CaYCu2Ge2 (P-3m1)

The starting structure is a calculated one from the Alexandria database (agm004742308).

Method
We optimised the atoms and lattice with plane-wave r2SCAN in our DFT code, keeping the symmetry. We then ran the hybrid HSE06 (our DFT code) on the result. For comparison we relaxed it with PBEsol (our DFT code) and the machine-learned potential PET-OMAD-S.

Computing times, on virtual CPUs of a shared AMD EPYC server
Method | k-points | One run
r2SCAN (our DFT code) | 11×11×6 | 45 s on 1 CPU
r2SCAN (VASP) | 11×11×6 | not given
PBEsol (our DFT code) | 11×11×6 | 31 s on 1 CPU
r2SCAN+SOC (our DFT code) | 11×11×6 | 64 s on 2 CPUs
HSE06 (our DFT code) | 10×10×6 | 45 s on 8 CPUs
HISS (our DFT code) | 10×10×6 | 42 s on 8 CPUs
PET-OMAD-S | n/a | under 1 s on 1 CPU
One run is the wall time to compute the 6-atom cell from scratch, at fixed geometry with those k-points, plus any analysis of its bands, orbitals and charges, which differs between methods.

HSE06 tends to make a metal's bands too wide and its moments too large, so a GGA is often nearer to measurement. The density of states is a broadened average over interpolated bands, and can be 20% or more from the value at the Fermi level itself.

Properties
Property | Method and value
Formation energy (eV/atom) | r2SCAN gives −0.649, PBEsol gives −0.612, PET-OMAD-S gives −0.617
Volume per atom (Å³) | r2SCAN gives 19.87, PBEsol gives 19.03, PET-OMAD-S gives 19.06
Bulk modulus (GPa) | PBEsol gives 73, PET-OMAD-S gives 70
Density of states at E_F (states/eV per atom) | r2SCAN gives 0.47, HSE06 gives 0.33, PBEsol gives 0.55
Shear modulus (GPa) | PBEsol gives 41, PET-OMAD-S gives 40
Debye temperature from elasticity (K) | PBEsol gives 329, PET-OMAD-S gives 324
Highest phonon at Γ (cm⁻¹) | PBEsol gives 229, PET-OMAD-S gives 231

It has no band gap in r2SCAN. It has none in HSE06 or HISS either.

Stability
At 0 K, PBEsol finds no imaginary vibration at the zone centre, though PET-OMAD-S finds it unstable, with imaginary vibration in a supercell of 24 atoms (down to 32i cm⁻¹).

Structure
{"space_group": "P-3m1 (No. 164)", "abc_angstrom": [4.15, 4.15, 7.992], "angles": [90, 90, 120], "sites": [["Ca", "1a", 0, 0, 0], ["Cu", "2d", 0.6667, 0.3333, 0.2594], ["Ge", "2d", 0.3333, 0.6667, 0.2608], ["Y", "1b", 0, 0, 0.5]]}